Crystal record: In10AlGaN12 (I-42m)

In10AlGaN12 was built from In5AlN6 (P-4m2; itself made from InN by substitution) by replacing 50% of the Al by Ga in an ordered pattern.

How was it computed?
We optimised the atoms and lattice with plane-wave PBEsol in VASP, keeping the symmetry. For comparison we relaxed it with the machine-learned potential PET-OMat-S and SCAN (VASP).

Computing times, on virtual CPUs of a shared server
Method | k-points | One run
PBEsol (VASP) | 5×5×5 | 3.7 min on 4 CPUs
SCAN (VASP) | 5×5×5 | 6.9 min on 16 CPUs
PET-OMat-S | n/a | under 1 s on 1 CPU
One run is the wall time to compute the 24-atom cell from scratch, at fixed geometry with those k-points, plus any analysis of its bands, orbitals and charges, which differs between methods.

Where are the atoms?
data_In10AlGaN12
_symmetry_space_group_name_H-M 'I-42m'
_symmetry_Int_Tables_number 121
_cell_length_a 4.886
_cell_length_b 4.886
_cell_length_c 29.468
_cell_angle_alpha 90
_cell_angle_beta 90
_cell_angle_gamma 90
loop_
_atom_site_label
_atom_site_fract_x
_atom_site_fract_y
_atom_site_fract_z
N1 0.2497 0.2497 0.2935
N2 0.2494 0.2494 0.1196
N3 0.2447 0.2447 0.4676
Ga1 0 0 0
Al1 0 0 0.5
In1 0 0.5 0.0762
In2 0 0 0.1632
In3 0 0 0.337
In4 0 0.5 0.25

Al has 4 N at 1.94 Å; In has 4 N at 2.15 to 2.16 Å; Ga has 4 N at 2.01 Å.

What does the calculation predict?
Property | Method and value
Band gap (eV) | PBEsol gives 0.00, SCAN gives 0.15
Formation energy (eV/atom) | PBEsol gives −0.163, PET-OMat-S gives −0.100
Volume per atom (Å³) | PBEsol gives 14.65, PET-OMat-S gives 15.19, SCAN gives 14.69
Bulk modulus (GPa) | PET-OMat-S gives 127

It has no band gap in PBEsol. The tight-binding model GFN1-xTB disagrees on the bulk modulus, giving 80 GPa.

What is known of its stability?
At 0 K, PET-OMat-S finds no imaginary vibration at the zone centre.